Relaxed structures: TiNiSi4

In TiNiSi4, one Si atom in 16 (7-fold site) was replaced by Al or Ge. All runs used one cell of 24 atoms, in which the atoms and the lattice relaxed.

Al substituting for Si (7-fold site) in TiNiSi4 (R-3m), 1 in 16, relaxed in PBEsol (VASP):
{"group": "R3m", "cell": {"a": 7.302, "c": 22.73}, "sites": [["Al", "3a", 0, 0, 0.8964], ["Ni", "3a", 0, 0, 0.9998], ["Ni", "9b", 0.0004, 0.5002, 0.0005], ["Si", "3a", 0, 0, 0.0993], ["Si", "3a", 0, 0, 0.3794], ["Si", "3a", 0, 0, 0.6218], ["Si", "9b", 0, 0.5, 0.3784], ["Si", "9b", 0.0002, 0.5001, 0.6219], ["Si", "9b", 0.0015, 0.5007, 0.9], ["Si", "9b", 0.1673, 0.3347, 0.4347], ["Ti", "3a", 0, 0, 0.5004], ["Ti", "9b", 0.1732, 0.3465, 0.832]]}

Ge substituting for Si (7-fold site) in TiNiSi4 (R-3m), 1 in 16, relaxed in PBEsol (VASP):
{"group": "R3m", "cell": {"a": 7.299, "c": 22.698}, "sites": [["Ge", "3a", 0, 0, 0.1031], ["Ni", "3a", 0, 0, 0.9998], ["Ni", "9b", 0.0006, 0.5003, 0.9997], ["Si", "3a", 0, 0, 0.3792], ["Si", "3a", 0, 0, 0.6207], ["Si", "3a", 0, 0, 0.9], ["Si", "9b", 0, 0.5, 0.899], ["Si", "9b", 0.0023, 0.5012, 0.3781], ["Si", "9b", 0.1667, 0.3335, 0.9542], ["Si", "9b", 0.167, 0.3339, 0.434], ["Ti", "3a", 0, 0, 0.4998], ["Ti", "9b", 0.006, 0.503, 0.5006]]}
